Orthorhombic LiMnAsO from first principles

The starting structure is a calculated one from the Open Quantum Materials Database.

We optimised the atoms and lattice with plane-wave r2SCAN in VASP, keeping the symmetry. For comparison we relaxed it with PBEsol (VASP).

Computing times, on virtual CPUs of a shared Intel Xeon server
Method | k-points | One run
r2SCAN (VASP) | 6×5×5 | not given
PBEsol (VASP) | 6×5×5 | not given
r2SCAN+rVV10 (VASP) | 6×5×5 | not given
HSE06 (VASP) | 3×3×3 | not given
PBEsol+DMFT (w2dynamics) | 12×6×6 | 5.6 min on 8 CPUs
One run is the wall time to compute the 16-atom cell from scratch, at fixed geometry with those k-points, plus any analysis of its bands, orbitals and charges, which differs between methods. DMFT's k-points and times are for primitive cells, which can have fewer atoms, and one run covers its bands and all the iterations of its loop.

A machine-learned potential finds that this structure, once disturbed, distorts and gains at least 18 meV per atom. r2SCAN tends to overstate a metal's moments. The formation energy's elemental references include antiferromagnetic fcc Mn. Optical values are for the mean permittivity over polarisations, from direct transitions, broadened by 0.1 eV or more, and lack excitons, local fields and phonons. They have a k-mesh of their own (8×8×8), which can leave them a few per cent off. Free electrons have Gaussian fillings of 0.2 eV here, and an assumed damping of 0.1 eV. In tests on known metals, the reflectance of orange or red light was typically 5 points off, but up to 30 in coloured ones such as copper and gold. Where d or f shells are partly filled, semilocal DFT can put their empty levels several eV too low, or make an insulator a metal, and the spectrum is then far off. Bulk LiMnAsO was computed with one antiparallel order, which can lower its symmetry. At its relaxed geometry under PBEsol, the parallel order ends about 105 meV per magnetic atom higher, and no other order was tried.

The crystal is orthorhombic (Pmma). Its 16-atom cell in extended XYZ format, in Å:
16
Lattice="-5.6738 0 0 0 0 -6.3527 0 -6.3219 0" pbc="T T T"
Li -1.418 0 -4.125
Li -4.255 0 -2.228
Li -1.418 -3.161 -4.125
Li -4.255 -3.161 -2.228
O -1.418 -4.741 -5.117
O -4.255 -4.741 -1.236
O -1.418 -1.58 -5.117
O -4.255 -1.58 -1.236
Mn -2.837 -4.741 0
Mn 0 -4.741 0
Mn -2.837 -1.58 0
Mn 0 -1.58 0
As -1.418 0 -1.448
As -4.255 0 -4.905
As -1.418 -3.161 -1.448
As -4.255 -3.161 -4.905

At 0 K, the machine-learned potential MACE-MPA-0 finds it unstable, with imaginary vibration at the zone centre (down to 65i cm⁻¹).

Property | Method and value
Formation energy (eV/atom) | r2SCAN gives −1.342, PBEsol gives −1.139
Volume per atom (Å³) | r2SCAN gives 14.24, PBEsol gives 13.67
Reflectance at 589 nm (%) | r2SCAN gives 46.8, PBEsol gives 42.2
Refractive index at 589 nm | r2SCAN gives 3.32, PBEsol gives 3.27

It has no band gap in r2SCAN, and the states at the Fermi level are mainly Mn d and As p. The machine-learned potential MACE-MPA-0 disagrees on the volume per atom, giving 16.29 Å³. OFR2 in the program VASP has no result, as it failed a test of convergence. Dynamical mean-field theory (PBEsol+DMFT in w2dynamics; U = 6.8 eV and J = 0.76 eV on Mn d; a static U of 2 eV on As p and 8 eV on O p) describes the paramagnet at 600 K. Such results depend on U and J, and some true Mott insulators stay metals. The paramagnet is a bad metal, in which d electrons of Mn scatter too strongly to form quasiparticles, so it has no mass enhancement. It has unscreened d moments of up to 3.3 μB.